Computed properties of Hf4AuC2S (P-6m2)

The starting structure is a calculated one from the Open Quantum Materials Database.

Structure relaxed by PBEsol in a DFT program. Relaxed separately: the hybrid HSE06.

Computing times, on virtual CPUs of a shared AMD EPYC server
Method | k-points | One run
PBEsol | 14×14×3 | 56 s on 1 CPU
r2SCAN | 14×14×3 | 85 s on 1 CPU
HSE06 | 11×11×3 | 48 s on 8 CPUs
HSE03 | 11×11×3 | 48 s on 8 CPUs
One run is the wall time to compute the 8-atom cell from scratch, at fixed geometry with those k-points, plus any analysis of its bands, orbitals and charges, which differs between methods.

PBEsol: This metal's shear constants change too much with the k-mesh or smearing to give. The formation energy's elemental references include diamond-cubic C and the S8 molecule. The resistivity is only the part that phonons cause in a perfect, ordered crystal, by the Boltzmann equation with harmonic phonons and no thermal expansion. In tests, half of 74 compounds measured 1.1 to 2 times r2SCAN's value, or 1.2 to 2.1 times PBEsol's, in part from their defects. A quarter measured more, carbides often several times as much, and a few about a third less than was computed. Spin-orbit coupling is left out, and can matter with Au or Hf: in tests with Ta, W, Re, Ir and Pt, leaving it out put the resistivity 4 to 36% low. The mean over directions is the inverse of the mean conductivity, and is near a polycrystal's value. HSE06 tends to make a metal's bands too wide and its moments too large, so a GGA is often nearer to measurement.

Formation energy (eV/atom): PBEsol gives −1.093, HSE06 gives −1.111
Volume per atom (Å³): PBEsol gives 15.25, HSE06 gives 15.66
Resistivity from phonons at 300 K (mean over directions), in μΩ cm: PBEsol gives 52.2
Bulk modulus (GPa): PBEsol gives 180

It has no band gap in PBEsol, and the states at the Fermi level are mainly Hf d. It has none in HSE06 or HSE03 either.

At 0 K, PBEsol finds no imaginary vibration in a supercell of 400 atoms, though r2SCAN in a DFT program finds an imaginary vibration in a supercell of 400 atoms, which may only come from too few k-points.

The crystal is hexagonal (P-6m2). Its primitive cell in fractional coordinates:
a, b, c = 3.299, 3.299, 12.947 Å; α, β, γ = 90°, 90°, 120°
C 0.6667 0.3333 0.2665
C 0.6667 0.3333 0.7335
S 0.3333 0.6667 0.5
Hf 0 0 0.3618
Hf 0 0 0.6382
Hf 0.3333 0.6667 0.1707
Hf 0.3333 0.6667 0.8293
Au 0 0 0